Relaxed structures: Ag2PO4

One point defect at a time was put into Ag2PO4: O vacancy; Ag vacancy; H interstitial. The perfect cell has 28 atoms. Its lattice was held, and the atoms relaxed.

Ag2PO4 (I4/mmm), relaxed in r2SCAN:
{"group": "I4/mmm", "cell": {"a": 7.296, "c": 8.998}, "sites": [["Ag", "8h", 0.2114, 0.2114, 0], ["O", "16n", 0, 0.3229, 0.1566], ["P", "4d", 0, 0.5, 0.25]]}

Ag2PO4 (I4/mmm), relaxed in PBEsol:
{"group": "I4/mmm", "cell": {"a": 7.299, "c": 8.95}, "sites": [["Ag", "8h", 0.207, 0.207, 0], ["O", "16n", 0, 0.3214, 0.1564], ["P", "4d", 0, 0.5, 0.25]]}

A neutral O vacancy in Ag2PO4 (I4/mmm), 28-atom cell, relaxed in r2SCAN:
27
Lattice="-7.296 0 0 0 -7.296 0 0 0 8.9978" pbc="T T T"
Ag -5.836 -5.594 0.2
Ag -1.46 -5.594 0.2
O 0 -2.548 1.324
O -4.946 -7.27 1.479
O -2.35 -7.27 1.479
P 0 -3.809 2.119
P -3.648 -0.097 2.309
O -5.999 -4.36 2.602
O -1.297 -4.36 2.602
O -3.648 -1.486 2.989
O -3.648 -6.225 3.321
Ag -5.117 -2.18 4.535
Ag -2.179 -2.18 4.535
Ag -5.207 -5.239 4.585
Ag -2.089 -5.239 4.585
O -6.033 -3.642 5.884
O -1.263 -3.642 5.884
O -3.648 -1.007 5.898
O -3.648 -5.728 6.073
P -3.648 -7.095 6.817
P 0 -3.526 6.765
O 0 -2.138 7.437
O -4.941 -7.076 7.65
O -2.355 -7.076 7.65
O 0 -4.653 7.817
Ag -5.765 -1.375 8.912
Ag -1.531 -1.375 8.912

A neutral O vacancy in Ag2PO4 (I4/mmm), 28-atom cell, relaxed in PBEsol:
27
Lattice="-7.2988 0 0 0 -7.2988 0 0 0 8.9504" pbc="T T T"
Ag -5.907 -5.587 0.224
Ag -1.392 -5.587 0.224
O 0 -2.693 1.212
O -4.963 -7.282 1.486
O -2.335 -7.282 1.486
P 0 -4.012 1.955
P -3.649 -0.082 2.309
O -5.995 -4.463 2.578
O -1.304 -4.463 2.578
O -3.649 -1.466 3.027
O -3.649 -6.179 3.294
Ag -5.165 -5.158 4.531
Ag -2.134 -5.158 4.531
Ag -5.073 -2.186 4.536
Ag -2.226 -2.186 4.536
O -6.024 -3.614 5.826
O -1.275 -3.614 5.826
O -3.649 -0.999 5.949
O -3.649 -5.697 6.036
P 0 -3.524 6.708
P -3.649 -7.051 6.829
O 0 -2.146 7.412
O -4.951 -7.008 7.671
O -2.348 -7.008 7.671
O 0 -4.722 7.691
Ag -5.821 -1.331 8.89
Ag -1.477 -1.331 8.89

A neutral Ag vacancy in Ag2PO4 (I4/mmm), 28-atom cell, relaxed in r2SCAN:
{"group": "Amm2", "cell": {"a": 8.998, "b": 10.318, "c": 10.318}, "sites": [["Ag", "2a", 0, 0, 0.214], ["Ag", "2b", 0.5, 0, 0.2821], ["Ag", "2b", 0.5, 0, 0.7132], ["Ag", "4d", 0, 0.197, 0.9918], ["Ag", "4e", 0.5, 0.2061, 0.4999], ["O", "8f", 0.1525, 0.1593, 0.1611], ["O", "8f", 0.1658, 0.1698, 0.8468], ["O", "8f", 0.3428, 0.1659, 0.6626], ["O", "8f", 0.348, 0.1511, 0.3321], ["P", "8f", 0.2493, 0.2456, 0.2509]]}

A neutral Ag vacancy in Ag2PO4 (I4/mmm), 28-atom cell, relaxed in PBEsol:
{"group": "Amm2", "cell": {"a": 8.95, "b": 10.322, "c": 10.322}, "sites": [["Ag", "2a", 0, 0, 0.2083], ["Ag", "2b", 0.5, 0, 0.2854], ["Ag", "2b", 0.5, 0, 0.7085], ["Ag", "4d", 0, 0.1956, 0.9919], ["Ag", "4e", 0.5, 0.202, 0.5006], ["O", "8f", 0.1529, 0.1585, 0.1601], ["O", "8f", 0.1648, 0.169, 0.8472], ["O", "8f", 0.3433, 0.165, 0.6624], ["O", "8f", 0.3483, 0.1506, 0.3337], ["P", "8f", 0.2492, 0.2457, 0.2514]]}

A neutral H interstitial in Ag2PO4 (I4/mmm), 28-atom cell, relaxed in r2SCAN:
29
Lattice="-7.296 0 0 0 -7.296 0 0 0 8.9978" pbc="T T T"
Ag -5.829 -5.92 0.054
Ag -1.471 -1.668 0.052
Ag -2.527 -5.132 0.919
O -0.103 -4.917 0.973
O -2.454 -0.264 1.268
O -0.1 -2.418 1.508
O -5.01 -0.45 1.538
P -0.196 -3.858 2.096
P -3.663 -0.3 2.247
O -1.641 -4.03 2.647
O -3.651 -6.193 2.905
O -6.402 -4.046 3.132
O -3.472 -1.458 3.242
Ag -5.037 -2.5 4.276
Ag -5.137 -5.445 4.511
Ag -2.247 -5.061 4.489
Ag -2.38 -1.527 5.178
O -1.14 -3.358 5.571
O -3.349 -6.654 5.656
O -5.887 -3.687 5.937
P -7.287 -3.648 6.538
O -0.205 -5.132 7.07
P -3.309 -6.872 7.198
O -2.397 -0.852 7.334
H -1.135 -5.312 7.396
O -4.705 -7.173 7.734
O -7.293 -2.633 7.703
O -2.675 -5.627 7.831
Ag -5.656 -1.798 8.964

A neutral H interstitial in Ag2PO4 (I4/mmm), 28-atom cell, relaxed in PBEsol:
29
Lattice="-7.2988 0 0 0 -7.2988 0 0 0 8.9504" pbc="T T T"
Ag -5.838 -5.922 0.029
Ag -1.48 -1.686 0.03
Ag -2.483 -5.202 0.948
O -0.086 -4.973 0.978
O -2.476 -0.306 1.255
O -0.124 -2.445 1.477
O -5.052 -0.476 1.545
P -0.181 -3.885 2.083
P -3.688 -0.33 2.236
O -1.633 -4.078 2.645
O -3.663 -6.212 2.889
O -6.371 -4.028 3.116
O -3.491 -1.496 3.24
Ag -4.984 -2.523 4.32
Ag -5.095 -5.4 4.439
Ag -2.261 -5.034 4.478
Ag -2.433 -1.526 5.167
O -1.156 -3.334 5.52
O -3.329 -6.6 5.62
O -5.884 -3.708 5.876
P -7.294 -3.638 6.485
O -0.222 -5.108 7.042
P -3.286 -6.85 7.167
O -2.396 -0.852 7.277
H -1.182 -5.296 7.37
O -7.271 -2.584 7.628
O -4.691 -7.133 7.707
O -2.615 -5.619 7.817
Ag -5.732 -1.728 8.92
